Computed properties of Ca4SbTe2Cl (I4/mmm)

This crystal was built from Ba4SbTe2Cl (I4/mmm) by replacing Ba by Ca.

Method
Our DFT code relaxed the cell in HSE06, with our DFT code's soft PAW datasets, plane waves to 420 eV, Gaussian smearing of 0.02 eV. A copy was also relaxed with r2SCAN (our DFT code) and the machine-learned potential PET-MAD-S 1.6.

Computing times, on virtual CPUs of a shared AMD EPYC server
Method | k-points | One run
HSE06 (our DFT code) | 5×5×5 | 46 s on 4 CPUs
HSE06 (VASP) | 3×3×3 | not given
r2SCAN (our DFT code) | 5×5×5 | 41 s on 1 CPU
r2SCAN+D4 (VASP) | 5×5×5 | not given
mBEEF (VASP) | 5×5×5 | not given
HISS+SOC (our DFT code) | 3×3×3 | 85 s on 4 CPUs
PET-MAD-S 1.6 | n/a | under 1 s on 1 CPU
One run is the wall time to compute the 8-atom cell from scratch, at fixed geometry with those k-points, plus any analysis of its bands, orbitals and charges, which differs between methods. Semilocal runs correct the energies, forces and stresses of HSE06 (VASP) for a coarse k-mesh, and a single run's time leaves them out.

Spin-orbit coupling is left out of the properties listed below, though the crystal holds Sb and Te.

Structure
The crystal is tetragonal (I4/mmm). Its primitive cell in extended XYZ format, in Å:
8
Lattice="-3.1346 3.1346 6.3892 3.1346 -3.1346 6.3892 3.1346 3.1346 -6.3892" pbc="T T T"
Cl 0 0 6.389
Sb 0 0 0
Te 0 3.135 3.195
Te 3.135 0 3.195
Ca 0 3.135 0
Ca 3.135 0 0
Ca 0 0 3.068
Ca 0 0 9.711

Properties
Property | HSE06 | r2SCAN | PET-MAD-S 1.6
Band gap (eV) | 1.97 | 1.55 | n/a
Formation energy (eV/atom) | −1.739 | −1.839 | −1.854
Volume per atom (Å³) | 31.39 | 31.25 | 31.35
Bulk modulus (GPa) | n/a | n/a | 35
Harmonic-mean hole mass (m_e) | n/a | 0.60 | n/a
Shear modulus (GPa) | n/a | n/a | 25

In HSE06 the gap is direct; the valence edge is mainly Sb p and Te p; the conduction edge is mainly Ca d. PBEsol in our DFT code disagrees on the band gap, giving 1.04 eV.

Stability
At 0 K, PBEsol in our DFT code finds no imaginary vibration at the zone centre, though PET-MAD-S 1.6 finds it unstable, with imaginary vibration at the zone centre (down to 25i cm⁻¹).